Relaxed structures: Mo4STe7

One point defect at a time was put into Mo4STe7: Mo vacancy (site 2 of 4); Mo vacancy (site 4 of 4); Te vacancy (site 7 of 7). The perfect cell has 24 atoms. Its lattice was held, and the atoms relaxed.

Mo4STe7 (P1), relaxed in r2SCAN+rVV10:
24
Lattice="1.2415 3.4919 -5.915 -1.2415 3.492 5.915 14.4075 -1.746 -0.036" pbc="T T T"
Mo 11.713 1.745 -4.789
Te 2.529 3.492 -3.587
Te 9.524 1.747 -3.128
Te 6.066 3.492 -2.835
Te 13.017 1.746 -2.395
Mo 11.058 0 -1.696
Mo 11.058 3.492 -1.696
Mo 3.877 3.492 -1.238
Te 1.897 1.746 -0.63
Te 1.897 5.238 -0.63
S 9.258 0 -0.084
S 9.258 3.492 -0.084
Te 5.46 1.746 0.108
Te 5.46 5.238 0.108
Te 12.503 0 0.604
Te 12.503 3.492 0.604
Mo 10.471 1.746 1.126
Mo 3.267 1.746 1.71
Mo 3.267 5.238 1.71
Te 1.287 3.492 2.328
Te 8.283 1.747 2.787
Te 4.824 3.492 3.08
Te 11.776 1.746 3.52
Mo 2.635 3.492 4.677

Mo4STe7 (P1), relaxed in rVV10:
24
Lattice="1.2628 3.548 -6.0067 -1.2626 3.5469 6.0061 14.4449 -1.7732 -0.0802" pbc="T T T"
Mo 11.751 1.775 -4.902
Te 2.525 3.548 -3.653
Te 9.53 1.774 -3.211
Te 6.118 3.548 -2.887
Te 13.076 1.774 -2.466
Mo 11.085 0.001 -1.753
Mo 11.085 3.548 -1.753
Mo 3.893 3.548 -1.266
Te 1.879 1.774 -0.651
Te 1.88 5.321 -0.652
S 9.261 0 -0.12
S 9.261 3.548 -0.12
Te 5.506 1.774 0.099
Te 5.506 5.321 0.099
Te 12.558 0 0.581
Te 12.558 3.548 0.581
Mo 10.488 1.774 1.104
Mo 3.275 1.774 1.725
Mo 3.276 5.321 1.725
Te 1.263 3.547 2.353
Te 8.267 1.774 2.796
Te 4.856 3.547 3.12
Te 11.814 1.774 3.541
Mo 2.631 3.547 4.74

A neutral Mo vacancy (site 2 of 4) in Mo4STe7 (P1), 24-atom cell, relaxed in r2SCAN+rVV10:
23
Lattice="1.2415 3.4919 -5.915 -1.2415 3.492 5.915 14.4075 -1.746 -0.036" pbc="T T T"
Mo 11.684 1.745 -4.752
Te 2.548 3.493 -3.684
Te 9.495 1.736 -3.086
Te 6.09 3.493 -2.899
Te 13.005 1.745 -2.36
Mo 11.04 -0.001 -1.663
Mo 11.037 3.491 -1.671
Mo 3.877 3.492 -1.368
Te 2.093 1.599 -0.763
Te 2.091 5.382 -0.761
S 9.239 0 -0.05
S 9.244 3.491 -0.056
Te 5.546 1.985 0.207
Te 5.545 5.001 0.207
Te 12.48 -0.008 0.634
Te 12.478 3.499 0.628
Mo 10.451 1.746 1.157
Mo 3.292 1.79 1.724
Mo 3.293 5.196 1.725
Te 1.199 3.493 1.954
Te 8.258 1.754 2.823
Te 4.51 3.493 3.395
Te 11.758 1.746 3.549

A neutral Mo vacancy (site 2 of 4) in Mo4STe7 (P1), 24-atom cell, relaxed in rVV10:
23
Lattice="1.2628 3.548 -6.0067 -1.2626 3.5469 6.0061 14.4449 -1.7732 -0.0802" pbc="T T T"
Mo 11.723 1.773 -4.872
Te 2.539 3.548 -3.742
Te 9.502 1.764 -3.175
Te 6.145 3.549 -2.941
Te 13.067 1.773 -2.438
Mo 11.07 0 -1.725
Mo 11.067 3.547 -1.734
Mo 3.89 3.549 -1.39
Te 2.064 1.638 -0.771
Te 2.064 5.458 -0.772
S 9.245 0 -0.092
S 9.25 3.547 -0.099
Te 5.578 1.987 0.193
Te 5.579 5.11 0.192
Te 12.537 -0.008 0.605
Te 12.536 3.555 0.599
Mo 10.471 1.774 1.129
Mo 3.3 1.813 1.747
Mo 3.301 5.282 1.745
Te 1.179 3.548 2.013
Te 8.245 1.783 2.825
Te 4.563 3.548 3.431
Te 11.798 1.774 3.563

A neutral Mo vacancy (site 4 of 4) in Mo4STe7 (P1), 24-atom cell, relaxed in r2SCAN+rVV10:
23
Lattice="1.2415 3.4919 -5.915 -1.2415 3.492 5.915 14.4075 -1.746 -0.036" pbc="T T T"
Mo 11.67 1.746 -4.743
Te 2.465 3.256 -3.515
Te 9.465 1.744 -3.083
Te 5.963 3.648 -3.064
Te 12.979 1.742 -2.351
Mo 11.017 0.001 -1.654
Mo 11.017 3.492 -1.667
Mo 3.913 3.458 -1.224
Te 1.939 5.236 -0.708
Te 2.114 1.745 -0.196
Te 5.758 1.744 -0.219
S 9.225 -0.001 -0.039
S 9.225 3.494 -0.045
Te 5.551 5.237 0.018
Te 12.468 -0.002 0.648
Te 12.456 3.495 0.628
Mo 10.434 1.746 1.166
Mo 3.359 5.239 1.571
Te 1.225 3.725 2.399
Te 8.245 1.75 2.826
Te 4.72 3.34 2.855
Te 11.74 1.751 3.562
Mo 2.67 3.524 4.693

A neutral Mo vacancy (site 4 of 4) in Mo4STe7 (P1), 24-atom cell, relaxed in rVV10:
23
Lattice="1.2628 3.548 -6.0067 -1.2626 3.5469 6.0061 14.4449 -1.7732 -0.0802" pbc="T T T"
Mo 11.714 1.775 -4.85
Te 2.473 3.342 -3.592
Te 9.473 1.772 -3.161
Te 6.012 3.692 -3.114
Te 13.044 1.77 -2.418
Mo 11.048 0.002 -1.706
Mo 11.047 3.547 -1.72
Mo 3.923 3.521 -1.254
Te 1.908 5.321 -0.734
Te 2.075 1.774 -0.239
Te 5.789 1.774 -0.22
S 9.233 -0.001 -0.068
S 9.233 3.55 -0.075
Te 5.595 5.321 0.009
Te 12.529 -0.001 0.629
Te 12.516 3.551 0.608
Mo 10.457 1.774 1.15
Mo 3.36 5.32 1.578
Te 1.21 3.752 2.414
Te 8.235 1.777 2.839
Te 4.749 3.401 2.892
Te 11.783 1.779 3.587
Mo 2.66 3.573 4.752

A neutral Te vacancy (site 7 of 7) in Mo4STe7 (P1), 24-atom cell, relaxed in r2SCAN+rVV10:
23
Lattice="1.2415 3.4919 -5.915 -1.2415 3.492 5.915 14.4075 -1.746 -0.036" pbc="T T T"
Mo 11.73 1.746 -4.782
Te 2.525 3.492 -3.592
Te 9.539 1.744 -3.121
Te 6.007 3.459 -2.829
Te 13.031 1.751 -2.386
Mo 11.075 -0.001 -1.691
Mo 11.065 3.493 -1.692
Mo 3.857 3.591 -1.187
Te 1.89 1.746 -0.632
S 9.277 0 -0.077
S 9.273 3.492 -0.076
Te 5.408 1.745 0.053
Te 5.524 5.238 0.117
Te 12.522 0 0.609
Te 12.522 3.492 0.601
Mo 10.489 1.746 1.132
Mo 3.288 5.238 1.598
Mo 3.246 1.746 1.702
Te 1.284 3.492 2.323
Te 8.293 1.749 2.789
Te 4.764 3.525 3.086
Te 11.79 1.741 3.527
Mo 2.615 3.392 4.729

A neutral Te vacancy (site 7 of 7) in Mo4STe7 (P1), 24-atom cell, relaxed in rVV10:
23
Lattice="1.2628 3.548 -6.0067 -1.2626 3.5469 6.0061 14.4449 -1.7732 -0.0802" pbc="T T T"
Mo 11.77 1.774 -4.897
Te 2.52 3.546 -3.655
Te 9.544 1.772 -3.205
Te 6.052 3.516 -2.881
Te 13.091 1.78 -2.458
Mo 11.091 3.55 -1.751
Mo 11.103 -0.001 -1.75
Mo 3.867 3.66 -1.206
Te 1.872 1.774 -0.653
S 9.281 0 -0.114
S 9.277 3.548 -0.112
Te 5.445 1.774 0.047
Te 5.583 5.322 0.112
Te 12.578 0 0.584
Te 12.579 3.548 0.575
Mo 10.507 1.774 1.109
Mo 3.296 5.321 1.599
Mo 3.248 1.774 1.718
Te 1.257 3.55 2.351
Te 8.276 1.777 2.794
Te 4.789 3.579 3.126
Te 11.829 1.768 3.546
Mo 2.604 3.434 4.801
